Relaxed structures: Mg4NbRh5

In Mg4NbRh5, one Nb atom in 4 was replaced by V or Zr. All runs used one cell of 40 atoms, in which the atoms and the lattice relaxed.

Mg4NbRh5 (P4/mmm), relaxed in HSE06:
{"group": "P4/mmm", "cell": {"a": 3.137, "c": 15.314}, "sites": [["Mg", "2g", 0, 0, 0.2081], ["Mg", "2g", 0, 0, 0.4014], ["Nb", "1a", 0, 0, 0], ["Rh", "1d", 0.5, 0.5, 0.5], ["Rh", "2h", 0.5, 0.5, 0.0944], ["Rh", "2h", 0.5, 0.5, 0.301]]}

Mg4NbRh5 (P4/mmm), relaxed in HSE12:
{"group": "P4/mmm", "cell": {"a": 3.131, "c": 15.301}, "sites": [["Mg", "2g", 0, 0, 0.2084], ["Mg", "2g", 0, 0, 0.4015], ["Nb", "1a", 0, 0, 0], ["Rh", "1d", 0.5, 0.5, 0.5], ["Rh", "2h", 0.5, 0.5, 0.0944], ["Rh", "2h", 0.5, 0.5, 0.3013]]}

V substituting for Nb in Mg4NbRh5 (P4/mmm), 1 in 4, spin-polarized, relaxed in r2SCAN:
{"group": "I4/mmm", "cell": {"a": 6.236, "c": 30.815}, "sites": [["Mg", "4e", 0, 0, 0.1021], ["Mg", "4e", 0, 0, 0.2004], ["Mg", "4e", 0, 0, 0.2997], ["Mg", "4e", 0, 0, 0.3966], ["Mg", "8g", 0, 0.5, 0.1033], ["Mg", "8g", 0, 0.5, 0.2004], ["Nb", "2b", 0, 0, 0.5], ["Nb", "4c", 0, 0.5, 0], ["Rh", "8f", 0.25, 0.25, 0.25], ["Rh", "16m", 0.2483, 0.2483, 0.4517], ["Rh", "16m", 0.2493, 0.2493, 0.1502], ["V", "2a", 0, 0, 0]]}

V substituting for Nb in Mg4NbRh5 (P4/mmm), 1 in 4, spin-polarized, relaxed in PBEsol:
{"group": "I4/mmm", "cell": {"a": 6.214, "c": 30.67}, "sites": [["Mg", "4e", 0, 0, 0.1028], ["Mg", "4e", 0, 0, 0.2003], ["Mg", "4e", 0, 0, 0.2997], ["Mg", "4e", 0, 0, 0.3975], ["Mg", "8g", 0, 0.5, 0.103], ["Mg", "8g", 0, 0.5, 0.2003], ["Nb", "2b", 0, 0, 0.5], ["Nb", "4c", 0, 0.5, 0], ["Rh", "8f", 0.25, 0.25, 0.25], ["Rh", "16m", 0.2469, 0.2469, 0.0477], ["Rh", "16m", 0.25, 0.25, 0.35], ["V", "2a", 0, 0, 0]]}

Zr substituting for Nb in Mg4NbRh5 (P4/mmm), 1 in 4, relaxed in r2SCAN:
{"group": "I4/mmm", "cell": {"a": 6.305, "c": 30.662}, "sites": [["Mg", "4e", 0, 0, 0.1041], ["Mg", "4e", 0, 0, 0.2007], ["Mg", "4e", 0, 0, 0.2993], ["Mg", "4e", 0, 0, 0.3957], ["Mg", "8g", 0, 0.5, 0.104], ["Mg", "8g", 0, 0.5, 0.2007], ["Nb", "2b", 0, 0, 0.5], ["Nb", "4c", 0, 0.5, 0], ["Rh", "8f", 0.25, 0.25, 0.25], ["Rh", "16m", 0.2459, 0.2459, 0.4515], ["Rh", "16m", 0.25, 0.25, 0.1505], ["Zr", "2a", 0, 0, 0]]}

Zr substituting for Nb in Mg4NbRh5 (P4/mmm), 1 in 4, relaxed in PBEsol:
{"group": "I4/mmm", "cell": {"a": 6.282, "c": 30.517}, "sites": [["Mg", "4e", 0, 0, 0.1037], ["Mg", "4e", 0, 0, 0.2006], ["Mg", "4e", 0, 0, 0.2995], ["Mg", "4e", 0, 0, 0.396], ["Mg", "8g", 0, 0.5, 0.1036], ["Mg", "8g", 0, 0.5, 0.2005], ["Nb", "2b", 0, 0, 0.5], ["Nb", "4c", 0, 0.5, 0], ["Rh", "8f", 0.25, 0.25, 0.25], ["Rh", "16m", 0.2461, 0.2461, 0.4515], ["Rh", "16m", 0.2499, 0.2499, 0.1502], ["Zr", "2a", 0, 0, 0]]}

Zr substituting for Nb in Mg4NbRh5 (P4/mmm), 1 in 4, relaxed in HSE06:
{"group": "I4/mmm", "cell": {"a": 6.285, "c": 30.652}, "sites": [["Mg", "4e", 0, 0, 0.1043], ["Mg", "4e", 0, 0, 0.2007], ["Mg", "4e", 0, 0, 0.2993], ["Mg", "4e", 0, 0, 0.3956], ["Mg", "8g", 0, 0.5, 0.1041], ["Mg", "8g", 0, 0.5, 0.2007], ["Nb", "2b", 0, 0, 0.5], ["Nb", "4c", 0, 0.5, 0], ["Rh", "8f", 0.25, 0.25, 0.25], ["Rh", "16m", 0.2459, 0.2459, 0.452], ["Rh", "16m", 0.25, 0.25, 0.1505], ["Zr", "2a", 0, 0, 0]]}

Zr substituting for Nb in Mg4NbRh5 (P4/mmm), 1 in 4, relaxed in HSE12:
{"group": "I4/mmm", "cell": {"a": 6.27, "c": 30.63}, "sites": [["Mg", "4e", 0, 0, 0.1044], ["Mg", "4e", 0, 0, 0.2007], ["Mg", "4e", 0, 0, 0.2993], ["Mg", "4e", 0, 0, 0.3955], ["Mg", "8g", 0, 0.5, 0.1042], ["Mg", "8g", 0, 0.5, 0.2007], ["Nb", "2b", 0, 0, 0.5], ["Nb", "4c", 0, 0.5, 0], ["Rh", "8f", 0.25, 0.25, 0.25], ["Rh", "16m", 0.2459, 0.2459, 0.452], ["Rh", "16m", 0.25, 0.25, 0.1507], ["Zr", "2a", 0, 0, 0]]}
